Tetragonal Ba2NbTaO6 from first principles

This crystal was derived from Ba2HfTaO6 (P4/mmm; itself made from BaTaO3 by substitution) by replacing Hf by Nb.

VASP relaxed the cell in PBE, with PBE PAW potentials (O, Nb_sv, Ba_sv_GW, Ta_pv), a 520 eV cutoff, Gaussian smearing of 0.1 eV. A copy was also relaxed with the machine-learned potential MACE-MPA-0.

Computing times, on virtual CPUs of a shared server
Method | k-points | One run
PBE (VASP) | 7×7×4 | 2.3 min on 1 CPU
LAK (VASP) | 7×7×4 | 5.9 min on 1 CPU
MACE-MPA-0 | n/a | under 1 s on 1 CPU
One run is the wall time to compute the 10-atom cell from scratch, at fixed geometry with those k-points, plus any analysis of its bands, orbitals and charges, which differs between methods.

The density of states is a broadened average over interpolated bands, and can be 20% or more from the value at the Fermi level itself.

Tetragonal, P4/mmm (No. 123), with a = 4.118 Å, c = 8.250 Å
O 2f (0, 1/2, 0), 2h (1/2, 1/2, 0.246), 2e (0, 1/2, 1/2)
Ba 2g (0, 0, 0.254)
Nb 1d (1/2, 1/2, 1/2)
Ta 1c (1/2, 1/2, 0)

Property | PBE | MACE-MPA-0
Formation energy (eV/atom) | −2.901 | −2.963
Volume per atom (Å³) | 13.99 | 14.23
Bulk modulus (GPa) | n/a | 161
Density of states at E_F (states/eV per atom) | 0.25 | n/a

It has no band gap in PBE, and the states at the Fermi level are mainly Nb d and Ta d.

At 0 K, MACE-MPA-0 finds no imaginary vibration in a supercell of 40 atoms.